Relaxed structures: Hf2Pt3

In Hf2Pt3, every Hf atom was replaced by Nb or Ta. Each began in the structure of Hf2Pt3, and the atoms and the lattice relaxed within its symmetry.

Hf2Pt3 (I4/mmm), relaxed in AM05 (VASP):
{"group": "I4/mmm", "cell": {"a": 3.432, "c": 14.526}, "sites": [["Hf", "4e", 0, 0, 0.3897], ["Pt", "2a", 0, 0, 0], ["Pt", "4e", 0, 0, 0.1953]]}

Hf2Pt3 (I4/mmm), relaxed in SCAN+rVV10 (VASP):
{"group": "I4/mmm", "cell": {"a": 3.427, "c": 14.419}, "sites": [["Hf", "4e", 0, 0, 0.3896], ["Pt", "2a", 0, 0, 0], ["Pt", "4e", 0, 0, 0.1949]]}

Nb2Pt3 (I4/mmm), unstable to distortion according to a learned potential, relaxed in PBEsol (our DFT code):
{"group": "I4/mmm", "cell": {"a": 3.398, "c": 14.059}, "sites": [["Nb", "4e", 0, 0, 0.3932], ["Pt", "2a", 0, 0, 0], ["Pt", "4e", 0, 0, 0.1966]]}

Nb2Pt3 (I4/mmm), unstable to distortion according to a learned potential, relaxed in AM05 (VASP):
{"group": "I4/mmm", "cell": {"a": 3.397, "c": 14.06}, "sites": [["Nb", "4e", 0, 0, 0.3933], ["Pt", "2a", 0, 0, 0], ["Pt", "4e", 0, 0, 0.1971]]}

Nb2Pt3 (I4/mmm), unstable to distortion according to a learned potential, relaxed in r2SCAN (our DFT code):
{"group": "I4/mmm", "cell": {"a": 3.423, "c": 14.141}, "sites": [["Nb", "4e", 0, 0, 0.3926], ["Pt", "2a", 0, 0, 0], ["Pt", "4e", 0, 0, 0.1958]]}

Nb2Pt3 (I4/mmm), unstable to distortion according to a learned potential, relaxed in SCAN+rVV10 (VASP):
{"group": "I4/mmm", "cell": {"a": 3.397, "c": 13.941}, "sites": [["Nb", "4e", 0, 0, 0.3926], ["Pt", "2a", 0, 0, 0], ["Pt", "4e", 0, 0, 0.1964]]}

Nb2Pt3 (I4/mmm), unstable to distortion according to a learned potential, relaxed in HSE06 (our DFT code):
{"group": "I4/mmm", "cell": {"a": 3.413, "c": 14.087}, "sites": [["Nb", "4e", 0, 0, 0.3919], ["Pt", "2a", 0, 0, 0], ["Pt", "4e", 0, 0, 0.1957]]}

Ta2Pt3 (I4/mmm), unstable to distortion according to a learned potential, relaxed in PBEsol (our DFT code):
{"group": "I4/mmm", "cell": {"a": 3.392, "c": 14.113}, "sites": [["Pt", "2a", 0, 0, 0], ["Pt", "4e", 0, 0, 0.1959], ["Ta", "4e", 0, 0, 0.3924]]}

Ta2Pt3 (I4/mmm), unstable to distortion according to a learned potential, relaxed in AM05 (VASP):
{"group": "I4/mmm", "cell": {"a": 3.383, "c": 14.097}, "sites": [["Pt", "2a", 0, 0, 0], ["Pt", "4e", 0, 0, 0.1961], ["Ta", "4e", 0, 0, 0.3924]]}

Ta2Pt3 (I4/mmm), unstable to distortion according to a learned potential, relaxed in r2SCAN (our DFT code):
{"group": "I4/mmm", "cell": {"a": 3.411, "c": 14.179}, "sites": [["Pt", "2a", 0, 0, 0], ["Pt", "4e", 0, 0, 0.1951], ["Ta", "4e", 0, 0, 0.392]]}

Ta2Pt3 (I4/mmm), unstable to distortion according to a learned potential, relaxed in SCAN+rVV10 (VASP):
{"group": "I4/mmm", "cell": {"a": 3.387, "c": 13.932}, "sites": [["Pt", "2a", 0, 0, 0], ["Pt", "4e", 0, 0, 0.1958], ["Ta", "4e", 0, 0, 0.3924]]}

Ta2Pt3 (I4/mmm), unstable to distortion according to a learned potential, relaxed in HSE06 (our DFT code):
{"group": "I4/mmm", "cell": {"a": 3.409, "c": 14.138}, "sites": [["Pt", "2a", 0, 0, 0], ["Pt", "4e", 0, 0, 0.1953], ["Ta", "4e", 0, 0, 0.3915]]}

Nb2Pt3 (I4/mmm), held on the lattice of Hf2Pt3, relaxed in PBEsol (our DFT code):
{"group": "I4/mmm", "cell": {"a": 3.446, "c": 14.562}, "sites": [["Nb", "4e", 0, 0, 0.3913], ["Pt", "2a", 0, 0, 0], ["Pt", "4e", 0, 0, 0.1953]]}

Nb2Pt3 (I4/mmm), held on the lattice of Hf2Pt3, relaxed in AM05 (VASP):
{"group": "I4/mmm", "cell": {"a": 3.432, "c": 14.526}, "sites": [["Nb", "4e", 0, 0, 0.3916], ["Pt", "2a", 0, 0, 0], ["Pt", "4e", 0, 0, 0.196]]}

Nb2Pt3 (I4/mmm), held on the lattice of Hf2Pt3, relaxed in r2SCAN (our DFT code):
{"group": "I4/mmm", "cell": {"a": 3.462, "c": 14.687}, "sites": [["Nb", "4e", 0, 0, 0.3907], ["Pt", "2a", 0, 0, 0], ["Pt", "4e", 0, 0, 0.1943]]}

Nb2Pt3 (I4/mmm), held on the lattice of Hf2Pt3, relaxed in SCAN+rVV10 (VASP):
{"group": "I4/mmm", "cell": {"a": 3.427, "c": 14.419}, "sites": [["Nb", "4e", 0, 0, 0.3911], ["Pt", "2a", 0, 0, 0], ["Pt", "4e", 0, 0, 0.1951]]}

Nb2Pt3 (I4/mmm), held on the lattice of Hf2Pt3, relaxed in HSE06 (our DFT code):
{"group": "I4/mmm", "cell": {"a": 3.465, "c": 14.691}, "sites": [["Nb", "4e", 0, 0, 0.39], ["Pt", "2a", 0, 0, 0], ["Pt", "4e", 0, 0, 0.1941]]}
